Relaxed structures: TiSnS2Se2

In TiSnS2Se2, one Se atom in 16 (site 3 of 4) was replaced by P or Sb. All runs used one cell of 48 atoms, in which the atoms and the lattice relaxed.

TiSnS2Se2 (P3m1), relaxed in r2SCAN+D3(BJ) (our DFT code):
{"group": "P3m1", "cell": {"a": 3.625, "c": 24.087}, "sites": [["S", "1a", 0, 0, 0.3722], ["S", "1a", 0, 0, 0.8853], ["S", "1b", "1/3", "2/3", 0.1275], ["S", "1c", "2/3", "1/3", 0.4946], ["Se", "1b", "1/3", "2/3", 0.6239], ["Se", "1c", "2/3", "1/3", 0.0011], ["Se", "1c", "2/3", "1/3", 0.2433], ["Se", "1c", "2/3", "1/3", 0.7597], ["Sn", "1a", 0, 0, 0.6918], ["Sn", "1b", "1/3", "2/3", 0.4334], ["Ti", "1a", 0, 0, 0.1797], ["Ti", "1b", "1/3", "2/3", 0.9375]]}

TiSnS2Se2 (P3m1), relaxed in rVV10 (our DFT code):
{"group": "P3m1", "cell": {"a": 3.69, "c": 23.968}, "sites": [["S", "1a", 0, 0, 0.4963], ["S", "1b", "1/3", "2/3", 0.3704], ["S", "1b", "1/3", "2/3", 0.885], ["S", "1c", "2/3", "1/3", 0.1279], ["Se", "1a", 0, 0, 0.0023], ["Se", "1a", 0, 0, 0.2452], ["Se", "1a", 0, 0, 0.7611], ["Se", "1c", "2/3", "1/3", 0.6209], ["Sn", "1b", "1/3", "2/3", 0.6909], ["Sn", "1c", "2/3", "1/3", 0.4332], ["Ti", "1b", "1/3", "2/3", 0.1798], ["Ti", "1c", "2/3", "1/3", 0.9369]]}

TiSnS2Se2 (P3m1), relaxed in vdW-DF3-opt2 (Quantum ESPRESSO):
{"group": "P3m1", "cell": {"a": 3.628, "c": 23.875}, "sites": [["S", "1a", 0, 0, 0.1153], ["S", "1a", 0, 0, 0.6296], ["S", "1b", "1/3", "2/3", 0.873], ["S", "1c", "2/3", "1/3", 0.5039], ["Se", "1b", "1/3", "2/3", 0.3774], ["Se", "1c", "2/3", "1/3", 0.239], ["Se", "1c", "2/3", "1/3", 0.7558], ["Se", "1c", "2/3", "1/3", 0.9981], ["Sn", "1a", 0, 0, 0.3083], ["Sn", "1b", "1/3", "2/3", 0.5669], ["Ti", "1a", 0, 0, 0.8202], ["Ti", "1b", "1/3", "2/3", 0.0625]]}

TiSnS2Se2 (P3m1), relaxed in LDA (CP2K):
{"group": "P3m1", "cell": {"a": 3.567, "c": 23.264}, "sites": [["S", "1a", 0, 0, 0.5027], ["S", "1b", "1/3", "2/3", 0.117], ["S", "1b", "1/3", "2/3", 0.6304], ["S", "1c", "2/3", "1/3", 0.8743], ["Se", "1a", 0, 0, 0.2375], ["Se", "1a", 0, 0, 0.754], ["Se", "1a", 0, 0, 0.9968], ["Se", "1c", "2/3", "1/3", 0.3785], ["Sn", "1b", "1/3", "2/3", 0.3082], ["Sn", "1c", "2/3", "1/3", 0.5667], ["Ti", "1b", "1/3", "2/3", 0.8205], ["Ti", "1c", "2/3", "1/3", 0.0634]]}

P substituting for Se (site 3 of 4) in TiSnS2Se2 (P3m1), 1 in 16, spin-polarized, relaxed in r2SCAN+D3(BJ) (our DFT code):
{"group": "P3m1", "cell": {"a": 7.219, "c": 24.165}, "sites": [["P", "1a", 0, 0, 0.2416], ["S", "1a", 0, 0, 0.5055], ["S", "1b", "1/3", "2/3", 0.8729], ["S", "1c", "2/3", "1/3", 0.1145], ["S", "1c", "2/3", "1/3", 0.628], ["S", "3d", 0.0006, 0.5003, 0.5057], ["S", "3d", 0.1663, 0.3327, 0.1148], ["S", "3d", 0.1664, 0.3328, 0.6281], ["S", "3d", 0.3333, 0.1667, 0.8729], ["Se", "1a", 0, 0, 0.7569], ["Se", "1a", 0, 0, 0.9987], ["Se", "1b", "1/3", "2/3", 0.3726], ["Se", "3d", 0.0005, 0.5003, 0.9988], ["Se", "3d", 0.3377, 0.1688, 0.3774], ["Se", "3d", 0.5, 0, 0.7569], ["Se", "3d", 0.5009, 0.0018, 0.2388], ["Sn", "1b", "1/3", "2/3", 0.5672], ["Sn", "1c", "2/3", "1/3", 0.3081], ["Sn", "3d", 0.1622, 0.3244, 0.3069], ["Sn", "3d", 0.3333, 0.1667, 0.5669], ["Ti", "1b", "1/3", "2/3", 0.063], ["Ti", "1c", "2/3", "1/3", 0.8206], ["Ti", "3d", 0.1667, 0.3334, 0.8206], ["Ti", "3d", 0.3336, 0.1668, 0.0623]]}

P substituting for Se (site 3 of 4) in TiSnS2Se2 (P3m1), 1 in 16, spin-polarized, relaxed in rVV10 (our DFT code):
{"group": "P3m1", "cell": {"a": 7.343, "c": 24.091}, "sites": [["P", "1a", 0, 0, 0.2412], ["S", "1a", 0, 0, 0.504], ["S", "1b", "1/3", "2/3", 0.8724], ["S", "1c", "2/3", "1/3", 0.1145], ["S", "1c", "2/3", "1/3", 0.6299], ["S", "3d", 0.0009, 0.5005, 0.5043], ["S", "3d", 0.1663, 0.3326, 0.6301], ["S", "3d", 0.1663, 0.3326, 0.115], ["S", "3d", "1/3", "1/6", 0.8724], ["Se", "1a", 0, 0, 0.755], ["Se", "1a", 0, 0, 0.9973], ["Se", "1b", "1/3", "2/3", 0.3753], ["Se", "3d", 0.0006, 0.5003, 0.9975], ["Se", "3d", 0.3385, 0.1692, 0.3807], ["Se", "3d", 0.5, 0, 0.755], ["Se", "3d", 0.5012, 0.0025, 0.2372], ["Sn", "1b", "1/3", "2/3", 0.5677], ["Sn", "1c", "2/3", "1/3", 0.3089], ["Sn", "3d", 0.162, 0.324, 0.3076], ["Sn", "3d", 0.3333, 0.1667, 0.5672], ["Ti", "1b", "1/3", "2/3", 0.0635], ["Ti", "1c", "2/3", "1/3", 0.8205], ["Ti", "3d", 0.1667, 0.3334, 0.8203], ["Ti", "3d", 0.3337, 0.1669, 0.0626]]}

Sb substituting for Se (site 3 of 4) in TiSnS2Se2 (P3m1), 1 in 16, relaxed in r2SCAN+D3(BJ) (our DFT code):
{"group": "P3m1", "cell": {"a": 7.22, "c": 24.356}, "sites": [["S", "1a", 0, 0, 0.5074], ["S", "1b", "1/3", "2/3", 0.8717], ["S", "1c", "2/3", "1/3", 0.1122], ["S", "1c", "2/3", "1/3", 0.629], ["S", "3d", 0.0005, 0.5003, 0.5077], ["S", "3d", 0.1661, 0.3321, 0.1124], ["S", "3d", 0.1664, 0.3328, 0.6292], ["S", "3d", 0.3334, 0.1667, 0.8716], ["Sb", "1a", 0, 0, 0.2275], ["Se", "1a", 0, 0, 0.7565], ["Se", "1a", 0, 0, 0.9968], ["Se", "1b", "1/3", "2/3", 0.378], ["Se", "3d", 0.0013, 0.5007, 0.9968], ["Se", "3d", 0.3441, 0.1721, 0.3794], ["Se", "3d", 0.5, 0, 0.7565], ["Se", "3d", 0.5, 0.0001, 0.2406], ["Sn", "1b", "1/3", "2/3", 0.5689], ["Sn", "1c", "2/3", "1/3", 0.3076], ["Sn", "3d", 0.1648, 0.3296, 0.3129], ["Sn", "3d", 0.3333, 0.1666, 0.5685], ["Ti", "1b", "1/3", "2/3", 0.0608], ["Ti", "1c", "2/3", "1/3", 0.8199], ["Ti", "3d", 0.1667, 0.3335, 0.8197], ["Ti", "3d", 0.3351, 0.1675, 0.0591]]}

Sb substituting for Se (site 3 of 4) in TiSnS2Se2 (P3m1), 1 in 16, relaxed in rVV10 (our DFT code):
{"group": "P3m1", "cell": {"a": 7.343, "c": 24.293}, "sites": [["S", "1a", 0, 0, 0.5059], ["S", "1b", "1/3", "2/3", 0.8713], ["S", "1c", "2/3", "1/3", 0.1122], ["S", "1c", "2/3", "1/3", 0.6309], ["S", "3d", 0.0005, 0.5003, 0.5065], ["S", "3d", 0.1653, 0.3307, 0.1122], ["S", "3d", 0.1661, 0.3322, 0.6312], ["S", "3d", 0.3333, 0.1666, 0.8712], ["Sb", "1a", 0, 0, 0.2257], ["Se", "1a", 0, 0, 0.7548], ["Se", "1a", 0, 0, 0.9949], ["Se", "1b", "1/3", "2/3", 0.3819], ["Se", "3d", 0.0031, 0.5015, 0.2392], ["Se", "3d", 0.0031, 0.5016, 0.9954], ["Se", "3d", 0.3469, 0.1734, 0.3826], ["Se", "3d", 0.5, 0, 0.7547], ["Sn", "1b", "1/3", "2/3", 0.5695], ["Sn", "1c", "2/3", "1/3", 0.307], ["Sn", "3d", 0.1646, 0.3293, 0.3149], ["Sn", "3d", 0.3332, 0.1666, 0.5688], ["Ti", "1b", "1/3", "2/3", 0.0635], ["Ti", "1c", "2/3", "1/3", 0.8198], ["Ti", "3d", 0.1668, 0.3336, 0.8194], ["Ti", "3d", 0.3379, 0.169, 0.0581]]}

Sb substituting for Se (site 3 of 4) in TiSnS2Se2 (P3m1), 1 in 16, relaxed in vdW-DF3-opt2 (Quantum ESPRESSO):
{"group": "P3m1", "cell": {"a": 7.221, "c": 24.171}, "sites": [["S", "1a", 0, 0, 0.5059], ["S", "1b", "1/3", "2/3", 0.8722], ["S", "1c", "2/3", "1/3", 0.1129], ["S", "1c", "2/3", "1/3", 0.6308], ["S", "3d", 0.0006, 0.5003, 0.5063], ["S", "3d", 0.1652, 0.3304, 0.113], ["S", "3d", 0.1662, 0.3324, 0.631], ["S", "3d", 0.3332, 0.1666, 0.8722], ["Sb", "1a", 0, 0, 0.2252], ["Se", "1a", 0, 0, 0.7557], ["Se", "1a", 0, 0, 0.9957], ["Se", "1b", "1/3", "2/3", 0.3798], ["Se", "3d", 0.0021, 0.5011, 0.2393], ["Se", "3d", 0.003, 0.5015, 0.9961], ["Se", "3d", 0.3459, 0.173, 0.3807], ["Se", "3d", 0.5001, 0.0002, 0.7557], ["Sn", "1b", "1/3", "2/3", 0.5692], ["Sn", "1c", "2/3", "1/3", 0.3068], ["Sn", "3d", 0.1647, 0.3294, 0.3135], ["Sn", "3d", 0.3332, 0.1666, 0.5687], ["Ti", "1b", "1/3", "2/3", 0.0623], ["Ti", "1c", "2/3", "1/3", 0.82], ["Ti", "3d", 0.1669, 0.3337, 0.8194], ["Ti", "3d", 0.3368, 0.1684, 0.0584]]}

Sb substituting for Se (site 3 of 4) in TiSnS2Se2 (P3m1), 1 in 16, relaxed in LDA (CP2K):
{"group": "P3m1", "cell": {"a": 7.098, "c": 23.597}, "sites": [["S", "1a", 0, 0, 0.5051], ["S", "1b", "1/3", "2/3", 0.873], ["S", "1c", "2/3", "1/3", 0.1133], ["S", "1c", "2/3", "1/3", 0.6317], ["S", "3d", 0.0005, 0.5003, 0.5056], ["S", "3d", 0.1645, 0.3291, 0.114], ["S", "3d", 0.1662, 0.3324, 0.6319], ["S", "3d", 0.3326, 0.1663, 0.8733], ["Sb", "1a", 0, 0, 0.2245], ["Se", "1a", 0, 0, 0.7538], ["Se", "1a", 0, 0, 0.9938], ["Se", "1b", "1/3", "2/3", 0.3813], ["Se", "3d", 0.0024, 0.5012, 0.2385], ["Se", "3d", 0.004, 0.502, 0.9945], ["Se", "3d", 0.346, 0.173, 0.3818], ["Se", "3d", 0.5004, 0.0007, 0.754], ["Sn", "1b", "1/3", "2/3", 0.5693], ["Sn", "1c", "2/3", "1/3", 0.3069], ["Sn", "3d", 0.1649, 0.3298, 0.3139], ["Sn", "3d", 0.3332, 0.1666, 0.5688], ["Ti", "1b", "1/3", "2/3", 0.0627], ["Ti", "1c", "2/3", "1/3", 0.8204], ["Ti", "3d", 0.1668, 0.3337, 0.8196], ["Ti", "3d", 0.3365, 0.1683, 0.0587]]}
